Relaxed structures: RhCo3

A uniaxial stress strained RhCo3 along [0001]. Positive strain is tensile. The atoms and the rest of the lattice relaxed, so that the only stress is the imposed one.

RhCo3 (P-6m2), +1.2% uniaxial strain along [0001], spin-polarized, relaxed in PBEsol (VASP):
{"group": "P-6m2", "cell": {"a": 2.544, "c": 8.125}, "sites": [["Co", "1a", 0, 0, 0], ["Co", "2h", "1/3", "2/3", 0.2397], ["Rh", "1b", 0, 0, 0.5]]}

RhCo3 (P-6m2), +2.4% uniaxial strain along [0001], spin-polarized, relaxed in PBEsol (VASP):
{"group": "P-6m2", "cell": {"a": 2.537, "c": 8.222}, "sites": [["Co", "1a", 0, 0, 0], ["Co", "2i", "2/3", "1/3", 0.2398], ["Rh", "1b", 0, 0, 0.5]]}

RhCo3 (P-6m2), +3.6% uniaxial strain along [0001], spin-polarized, relaxed in PBEsol (VASP):
{"group": "P-6m2", "cell": {"a": 2.532, "c": 8.318}, "sites": [["Co", "1a", 0, 0, 0], ["Co", "2i", "2/3", "1/3", 0.2398], ["Rh", "1b", 0, 0, 0.5]]}

RhCo3 (P-6m2), +3.6% uniaxial strain along [0001], other dimensions held, spin-polarized, relaxed in PBEsol (VASP):
{"group": "P-6m2", "cell": {"a": 2.55, "c": 8.318}, "sites": [["Co", "1a", 0, 0, 0], ["Co", "2h", "1/3", "2/3", 0.24], ["Rh", "1b", 0, 0, 0.5]]}
